Monoclinic ZrPt2SSe5 from first principles

ZrPt2SSe5 was built from HfPt2SSe5 (Cm; itself made from PtSe2 by substitution) by replacing Hf by Zr.

Method
The geometry is from HSE06+D3 (VASP, 450 eV cutoff) under symmetry constraints. Values from r2SCAN+D3(BJ) (VASP) and the machine-learned potential PET-OMAD-S+D3(BJ) follow a separate relaxation.

Computing times, on virtual CPUs of a shared Intel Xeon server
Method | k-points | One run
HSE06+D3 (VASP) | 4×2×4 | 7.9 min on 16 CPUs
r2SCAN+D3(BJ) (VASP) | 8×5×8 | 3.7 min on 4 CPUs
r2SCAN+rVV10 (VASP) | 8×5×8 | 4.9 min on 4 CPUs
OFR2 (VASP) | 8×5×8 | 1.9 min on 4 CPUs
PET-OMAD-S+D3(BJ) | n/a | under 1 s on 1 CPU
One run is the wall time to compute the 9-atom cell from scratch, at fixed geometry with those k-points, plus any analysis of its bands, orbitals and charges, which differs between methods. Semilocal runs correct the energies, forces and stresses of HSE06+D3 (VASP) for a coarse k-mesh, and a single run's time leaves them out.

Spin-orbit coupling is left out of the properties listed below, though the crystal holds Pt. The formation energy's elemental references include the S8 molecule. HSE06+D3 (VASP): In tests on layered crystals, this functional mostly had a layer's own lattice within 1%, but put the layers 2 to 3% too far apart. The HSE06+D3 k-mesh is coarse, which can put its gap about 0.1 eV off.

Structure
The crystal is monoclinic (Cm). Its primitive cell in fractional coordinates:
a, b, c = 3.695, 5.936, 9.403 Å; α, β, γ = 88.25°, 101.33°, 90°
S 0.8936 0.7334 0.7872
Se 0.4511 0.2671 0.9021
Se 0.2167 0.7634 0.4334
Se 0.775 0.2429 0.55
Se 0.5532 0.7819 0.1063
Se 0.1057 0.2221 0.2113
Zr 0.3461 0.9851 0.6921
Pt 0.9939 0.0014 0.9878
Pt 0.6649 0.0027 0.3297

Properties
Band gap (eV): HSE06+D3 gives 1.11, r2SCAN+D3(BJ) gives 0.63
Formation energy (eV/atom): r2SCAN+D3(BJ) gives −0.816, PET-OMAD-S+D3(BJ) gives −0.705
Volume per atom (Å³): HSE06+D3 gives 22.46, r2SCAN+D3(BJ) gives 22.37, PET-OMAD-S+D3(BJ) gives 19.65
Bulk modulus (GPa): PET-OMAD-S+D3(BJ) gives 54
Harmonic-mean electron mass (m_e): r2SCAN+D3(BJ) gives 0.420
Harmonic-mean hole mass (m_e): r2SCAN+D3(BJ) gives 0.86

In HSE06+D3 the gap is indirect. Rev-vdW-DF2 in the program VASP disagrees on the band gap, giving 0.26 eV.

Stability
At 0 K, PET-OMAD-S+D3(BJ) finds no imaginary vibration in a supercell of 72 atoms.